Relaxed structures: Ti2SnPtS8

One point defect at a time was put into Ti2SnPtS8: S vacancy (site 1 of 8); Pt-on-Ti antisite (site 1 of 2); Ti vacancy (site 2 of 2). The perfect cell has 36 atoms. Its lattice was held, and the atoms relaxed.

A neutral S vacancy (site 1 of 8) in Ti2SnPtS8 (P3m1), 36-atom cell, spin-polarized, relaxed in r2SCAN+rVV10 (VASP):
{"group": "P31m", "cell": {"a": 6.092, "c": 22.712}, "sites": [["Pt", "3c", 0, 0.6665, 0.2448], ["S", "1a", 0, 0, 0.2995], ["S", "1a", 0, 0, 0.5636], ["S", "1a", 0, 0, 0.8149], ["S", "2b", "1/3", "2/3", 0.0645], ["S", "2b", "1/3", "2/3", 0.2998], ["S", "2b", "1/3", "2/3", 0.5636], ["S", "2b", "1/3", "2/3", 0.8155], ["S", "3c", 0, 0.2998, 0.9456], ["S", "3c", 0, 0.3318, 0.1898], ["S", "3c", 0, 0.3333, 0.4303], ["S", "3c", 0, 0.3334, 0.6949], ["Sn", "3c", 0, 0.6667, 0.4971], ["Ti", "3c", 0, 0.6096, 0.9993], ["Ti", "3c", 0, 0.6662, 0.7549]]}

A neutral S vacancy (site 1 of 8) in Ti2SnPtS8 (P3m1), 36-atom cell, spin-polarized, relaxed in rev-vdW-DF2 (VASP):
{"group": "P31m", "cell": {"a": 6.097, "c": 22.402}, "sites": [["Pt", "3c", 0, 0.3337, 0.755], ["S", "1a", 0, 0, 0.184], ["S", "1a", 0, 0, 0.4343], ["S", "1a", 0, 0, 0.6991], ["S", "2b", "1/3", "2/3", 0.1834], ["S", "2b", "1/3", "2/3", 0.4343], ["S", "2b", "1/3", "2/3", 0.6987], ["S", "2b", "1/3", "2/3", 0.9342], ["S", "3c", 0, 0.6667, 0.3063], ["S", "3c", 0, 0.6667, 0.5719], ["S", "3c", 0, 0.6685, 0.8113], ["S", "3c", 0, 0.7014, 0.0556], ["Sn", "3c", 0, 0.3333, 0.5029], ["Ti", "3c", 0, 0.3341, 0.2452], ["Ti", "3c", 0, 0.3923, 0.0008]]}

A neutral Pt-on-Ti antisite (site 1 of 2) in Ti2SnPtS8 (P3m1), 36-atom cell, relaxed in r2SCAN+rVV10 (VASP):
{"group": "P31m", "cell": {"a": 6.092, "c": 22.712}, "sites": [["Pt", "1a", 0, 0, 0.0038], ["Pt", "1a", 0, 0, 0.2437], ["Pt", "2b", "1/3", "2/3", 0.2442], ["S", "3c", 0, 0.3294, 0.0634], ["S", "3c", 0, 0.3326, 0.299], ["S", "3c", 0, 0.3333, 0.5635], ["S", "3c", 0, 0.3335, 0.8154], ["S", "3c", 0, 0.6656, 0.1892], ["S", "3c", 0, 0.6666, 0.4301], ["S", "3c", 0, 0.6666, 0.6953], ["S", "3c", 0, 0.6718, 0.9441], ["Sn", "1a", 0, 0, 0.4968], ["Sn", "2b", "1/3", "2/3", 0.4968], ["Ti", "1a", 0, 0, 0.755], ["Ti", "2b", "1/3", "2/3", 0.0037], ["Ti", "2b", "1/3", "2/3", 0.7556]]}

A neutral Pt-on-Ti antisite (site 1 of 2) in Ti2SnPtS8 (P3m1), 36-atom cell, relaxed in rev-vdW-DF2 (VASP):
{"group": "P31m", "cell": {"a": 6.097, "c": 22.402}, "sites": [["Pt", "1a", 0, 0, 0.7572], ["Pt", "1a", 0, 0, 0.9957], ["Pt", "2b", "1/3", "2/3", 0.7567], ["S", "3c", 0, 0.3294, 0.0569], ["S", "3c", 0, 0.3335, 0.5721], ["S", "3c", 0, 0.334, 0.3052], ["S", "3c", 0, 0.3346, 0.813], ["S", "3c", 0, 0.6668, 0.4346], ["S", "3c", 0, 0.6671, 0.1828], ["S", "3c", 0, 0.6675, 0.7006], ["S", "3c", 0, 0.6688, 0.9349], ["Sn", "1a", 0, 0, 0.5034], ["Sn", "2b", "1/3", "2/3", 0.5033], ["Ti", "1a", 0, 0, 0.2456], ["Ti", "2b", "1/3", "2/3", 0.2431], ["Ti", "2b", "1/3", "2/3", 0.996]]}

A neutral Ti vacancy (site 2 of 2) in Ti2SnPtS8 (P3m1), 36-atom cell, relaxed in r2SCAN+rVV10 (VASP):
35
Lattice="5.2754 3.0458 0 5.2754 -3.0458 0 0 0 -22.7124" pbc="T T T"
Ti 3.366 -0.088 -22.613
Ti 6.879 -0.082 -22.613
Ti 10.394 -0.087 -22.637
S 5.12 -1.103 -21.258
S 8.64 -1.1 -21.26
S 6.877 1.944 -21.258
S 7.003 -2.045 -18.418
S 5.245 1.001 -18.419
S 8.762 1.001 -18.419
Pt 3.488 -0.013 -17.173
Pt 7.005 -0.013 -17.173
Pt 10.522 -0.013 -17.173
S 5.249 -1.027 -15.925
S 8.766 -1.027 -15.925
S 7.007 2.019 -15.925
S 3.673 -1.932 -12.949
S 7.198 -1.933 -12.937
S 5.435 1.106 -12.949
Sn 5.444 -2.945 -11.439
Sn 3.688 0.097 -11.425
Sn 7.201 0.105 -11.425
S 1.931 -0.919 -9.911
S 5.443 -0.909 -9.911
S 8.986 -0.9 -9.921
S 7.451 -1.786 -7.196
S 3.986 -1.937 -6.449
S 5.588 1.379 -6.449
Ti 7.151 -0.217 -5.568
Ti 3.385 0.215 -5.568
S 4.951 -1.378 -4.682
S 6.555 1.936 -4.682
S 8.361 -1.261 -3.941
S 6.869 -2.122 -1.263
S 5.122 0.921 -1.28
S 8.631 0.935 -1.28

A neutral Ti vacancy (site 2 of 2) in Ti2SnPtS8 (P3m1), 36-atom cell, relaxed in rev-vdW-DF2 (VASP):
35
Lattice="5.2803 3.0486 0 5.2803 -3.0486 0 0 0 -22.4023" pbc="T T T"
Ti 3.367 -0.089 -22.285
Ti 6.884 -0.083 -22.285
Ti 10.4 -0.09 -22.342
S 5.141 -1.097 -20.933
S 8.668 -1.089 -20.935
S 6.898 1.957 -20.933
S 7.008 -2.048 -18.21
S 5.248 1.001 -18.211
S 8.769 1.001 -18.211
Pt 3.49 -0.014 -16.954
Pt 7.01 -0.014 -16.954
Pt 10.531 -0.014 -16.954
S 5.253 -1.029 -15.694
S 8.772 -1.029 -15.694
S 7.013 2.02 -15.694
S 3.664 -1.94 -12.819
S 7.196 -1.939 -12.804
S 5.43 1.1 -12.819
Sn 5.441 -2.952 -11.285
Sn 3.685 0.092 -11.265
Sn 7.199 0.101 -11.265
S 1.926 -0.925 -9.728
S 5.439 -0.914 -9.728
S 8.993 -0.902 -9.735
S 7.443 -1.797 -7.112
S 3.985 -1.946 -6.378
S 5.585 1.38 -6.378
Ti 7.157 -0.215 -5.486
Ti 3.389 0.213 -5.486
S 4.961 -1.381 -4.589
S 6.562 1.943 -4.589
S 8.378 -1.257 -3.861
S 6.897 -2.112 -1.262
S 5.144 0.929 -1.28
S 8.654 0.947 -1.28
